Relaxed structures: Ga5P3As2

Hydrostatic pressure was applied to Ga5P3As2. The atoms and the lattice relaxed at each pressure.

Ga5P3As2 (Cm), relaxed in LDA (SIESTA):
{"group": "Cm", "cell": {"a": 12.905, "b": 3.893, "c": 9.53, "beta": 119.51}, "sites": [["As", "2a", 0.0981, 0.5, 0.6452], ["As", "2a", 0.2011, 0, 0.0539], ["Ga", "2a", 0.0999, 0.5, 0.3909], ["Ga", "2a", 0.2034, 0, 0.8006], ["Ga", "2a", 0.3061, 0.5, 0.2102], ["Ga", "2a", 0.3954, 0, 0.6006], ["Ga", "2a", 0.4954, 0.5, 0.9977], ["P", "2a", 0.0004, 0, 0.2477], ["P", "2a", 0.3002, 0.5, 0.4528], ["P", "2a", 0.4, 0, 0.8503]]}

Ga5P3As2 (Cm), at 1 GPa, relaxed in PBEsol (our DFT code):
{"group": "Cm", "cell": {"a": 12.903, "b": 3.891, "c": 9.528, "beta": 119.51}, "sites": [["As", "2a", 0.0981, 0.5, 0.6451], ["As", "2a", 0.2011, 0, 0.0539], ["Ga", "2a", 0.0999, 0.5, 0.3909], ["Ga", "2a", 0.2033, 0, 0.8006], ["Ga", "2a", 0.3061, 0.5, 0.2103], ["Ga", "2a", 0.3954, 0, 0.6006], ["Ga", "2a", 0.4954, 0.5, 0.9977], ["P", "2a", 0.0004, 0, 0.2476], ["P", "2a", 0.3002, 0.5, 0.4529], ["P", "2a", 0.4001, 0, 0.8504]]}

Ga5P3As2 (Cm), at 1 GPa, relaxed in r2SCAN (our DFT code):
{"group": "Cm", "cell": {"a": 12.931, "b": 3.899, "c": 9.548, "beta": 119.51}, "sites": [["As", "2a", 0.2989, 0.5, 0.9463], ["As", "2a", 0.4017, 0, 0.3545], ["Ga", "2a", 0.0044, 0, 0.0022], ["Ga", "2a", 0.1044, 0.5, 0.3995], ["Ga", "2a", 0.1941, 0, 0.7902], ["Ga", "2a", 0.2967, 0.5, 0.1994], ["Ga", "2a", 0.4001, 0, 0.6086], ["P", "2a", 0.1, 0.5, 0.1497], ["P", "2a", 0.1999, 0, 0.5474], ["P", "2a", 0.4996, 0.5, 0.7523]]}

Ga5P3As2 (Cm), at 1 GPa, relaxed in LDA (SIESTA):
{"group": "Cm", "cell": {"a": 12.854, "b": 3.878, "c": 9.492, "beta": 119.51}, "sites": [["As", "2a", 0.2989, 0.5, 0.946], ["As", "2a", 0.4019, 0, 0.3549], ["Ga", "2a", 0.0046, 0, 0.0023], ["Ga", "2a", 0.1046, 0.5, 0.3994], ["Ga", "2a", 0.1938, 0, 0.7897], ["Ga", "2a", 0.2966, 0.5, 0.1994], ["Ga", "2a", 0.4002, 0, 0.6092], ["P", "2a", 0.0999, 0.5, 0.1496], ["P", "2a", 0.1998, 0, 0.5471], ["P", "2a", 0.4996, 0.5, 0.7524]]}

Ga5P3As2 (Cm), at 2 GPa, relaxed in PBEsol (our DFT code):
{"group": "Cm", "cell": {"a": 12.853, "b": 3.876, "c": 9.491, "beta": 119.51}, "sites": [["As", "2a", 0.2989, 0.5, 0.9461], ["As", "2a", 0.402, 0, 0.355], ["Ga", "2a", 0.0046, 0, 0.0024], ["Ga", "2a", 0.1046, 0.5, 0.3994], ["Ga", "2a", 0.1938, 0, 0.7896], ["Ga", "2a", 0.2967, 0.5, 0.1994], ["Ga", "2a", 0.4002, 0, 0.6092], ["P", "2a", 0.0999, 0.5, 0.1496], ["P", "2a", 0.1998, 0, 0.547], ["P", "2a", 0.4996, 0.5, 0.7524]]}

Ga5P3As2 (Cm), at 2 GPa, relaxed in r2SCAN (our DFT code):
{"group": "Cm", "cell": {"a": 12.882, "b": 3.885, "c": 9.512, "beta": 119.51}, "sites": [["As", "2a", 0.2989, 0.5, 0.9462], ["As", "2a", 0.4018, 0, 0.3546], ["Ga", "2a", 0.0044, 0, 0.0022], ["Ga", "2a", 0.1044, 0.5, 0.3995], ["Ga", "2a", 0.1941, 0, 0.7901], ["Ga", "2a", 0.2967, 0.5, 0.1994], ["Ga", "2a", 0.4001, 0, 0.6087], ["P", "2a", 0.1, 0.5, 0.1497], ["P", "2a", 0.1999, 0, 0.5473], ["P", "2a", 0.4996, 0.5, 0.7523]]}

Ga5P3As2 (Cm), at 2 GPa, relaxed in LDA (SIESTA):
{"group": "Cm", "cell": {"a": 12.805, "b": 3.863, "c": 9.456, "beta": 119.52}, "sites": [["As", "2a", 0.2989, 0.5, 0.946], ["As", "2a", 0.402, 0, 0.355], ["Ga", "2a", 0.0047, 0, 0.0024], ["Ga", "2a", 0.1046, 0.5, 0.3994], ["Ga", "2a", 0.1938, 0, 0.7895], ["Ga", "2a", 0.2966, 0.5, 0.1994], ["Ga", "2a", 0.4002, 0, 0.6093], ["P", "2a", 0.0999, 0.5, 0.1496], ["P", "2a", 0.1998, 0, 0.547], ["P", "2a", 0.4996, 0.5, 0.7524]]}

Ga5P3As2 (Cm), at 3 GPa, relaxed in PBEsol (our DFT code):
{"group": "Cm", "cell": {"a": 12.805, "b": 3.862, "c": 9.455, "beta": 119.51}, "sites": [["As", "2a", 0.2989, 0.5, 0.946], ["As", "2a", 0.402, 0, 0.355], ["Ga", "2a", 0.0046, 0, 0.0024], ["Ga", "2a", 0.1046, 0.5, 0.3994], ["Ga", "2a", 0.1938, 0, 0.7895], ["Ga", "2a", 0.2967, 0.5, 0.1994], ["Ga", "2a", 0.4002, 0, 0.6093], ["P", "2a", 0.0999, 0.5, 0.1496], ["P", "2a", 0.1997, 0, 0.5469], ["P", "2a", 0.4996, 0.5, 0.7524]]}

Ga5P3As2 (Cm), at 3 GPa, relaxed in r2SCAN (our DFT code):
{"group": "Cm", "cell": {"a": 12.835, "b": 3.871, "c": 9.478, "beta": 119.51}, "sites": [["As", "2a", 0.2989, 0.5, 0.9462], ["As", "2a", 0.4018, 0, 0.3546], ["Ga", "2a", 0.0044, 0, 0.0023], ["Ga", "2a", 0.1045, 0.5, 0.3994], ["Ga", "2a", 0.1941, 0, 0.79], ["Ga", "2a", 0.2967, 0.5, 0.1994], ["Ga", "2a", 0.4002, 0, 0.6088], ["P", "2a", 0.1, 0.5, 0.1497], ["P", "2a", 0.1998, 0, 0.5472], ["P", "2a", 0.4996, 0.5, 0.7523]]}

Ga5P3As2 (Cm), at 3 GPa, relaxed in LDA (SIESTA):
{"group": "Cm", "cell": {"a": 12.758, "b": 3.849, "c": 9.422, "beta": 119.52}, "sites": [["As", "2a", 0.2989, 0.5, 0.946], ["As", "2a", 0.402, 0, 0.3551], ["Ga", "2a", 0.0047, 0, 0.0024], ["Ga", "2a", 0.1047, 0.5, 0.3994], ["Ga", "2a", 0.1937, 0, 0.7894], ["Ga", "2a", 0.2966, 0.5, 0.1994], ["Ga", "2a", 0.4002, 0, 0.6094], ["P", "2a", 0.0999, 0.5, 0.1496], ["P", "2a", 0.1998, 0, 0.5469], ["P", "2a", 0.4996, 0.5, 0.7524]]}
